Relaxed structures: Ga3AlN4

Biaxial strain was applied to Ga3AlN4 in the (10-10) plane. Positive strain is tensile. The atoms and the rest of the lattice relaxed, so that the only stress is the imposed one.

Ga3AlN4 (P3m1), -0.5% biaxial strain in the (10-10) plane, relaxed in PBEsol:
{"group": "Cm", "cell": {"a": 5.499, "b": 3.149, "c": 10.232, "beta": 90.0}, "sites": [["Al", "2a", 0.4998, 0.5, 0.7486], ["Ga", "2a", 0.1669, 0.5, 0.9966], ["Ga", "2a", 0.167, 0.5, 0.5023], ["Ga", "2a", 0.4997, 0.5, 0.2492], ["N", "2a", 0.1674, 0.5, 0.6932], ["N", "2a", 0.1675, 0.5, 0.187], ["N", "2a", 0.4991, 0.5, 0.9334], ["N", "2a", 0.4992, 0.5, 0.4397]]}

Ga3AlN4 (P3m1), +0.5% biaxial strain in the (10-10) plane, relaxed in PBEsol:
{"group": "Cm", "cell": {"a": 5.464, "b": 3.18, "c": 10.334, "beta": 90.0}, "sites": [["Al", "2a", 0.0002, 0, 0.251], ["Ga", "2a", 0.0002, 0, 0.7504], ["Ga", "2a", 0.1664, 0.5, 0.4974], ["Ga", "2a", 0.1665, 0.5, 0.003], ["N", "2a", 0.0008, 0, 0.5607], ["N", "2a", 0.0009, 0, 0.067], ["N", "2a", 0.1659, 0.5, 0.8133], ["N", "2a", 0.1659, 0.5, 0.3072]]}

Ga3AlN4 (P3m1), +1% biaxial strain in the (10-10) plane, relaxed in PBEsol:
{"group": "Cm", "cell": {"a": 5.447, "b": 3.196, "c": 10.386, "beta": 90.01}, "sites": [["Al", "2a", 0.4996, 0.5, 0.7491], ["Ga", "2a", 0.3337, 0, 0.9972], ["Ga", "2a", 0.3339, 0, 0.5027], ["Ga", "2a", 0.4995, 0.5, 0.2497], ["N", "2a", 0.3349, 0, 0.6927], ["N", "2a", 0.3349, 0, 0.1865], ["N", "2a", 0.4983, 0.5, 0.9329], ["N", "2a", 0.4984, 0.5, 0.4392]]}

Ga3AlN4 (P3m1), +1% biaxial strain in the (10-10) plane, other dimensions held, relaxed in PBEsol:
{"group": "Cm", "cell": {"a": 5.481, "b": 3.196, "c": 10.386, "beta": 90.0}, "sites": [["Al", "2a", 0.4998, 0.5, 0.749], ["Ga", "2a", 0.3336, 0, 0.997], ["Ga", "2a", 0.3337, 0, 0.5026], ["Ga", "2a", 0.4997, 0.5, 0.2496], ["N", "2a", 0.3343, 0, 0.6928], ["N", "2a", 0.3343, 0, 0.1867], ["N", "2a", 0.499, 0.5, 0.933], ["N", "2a", 0.4991, 0.5, 0.4393]]}
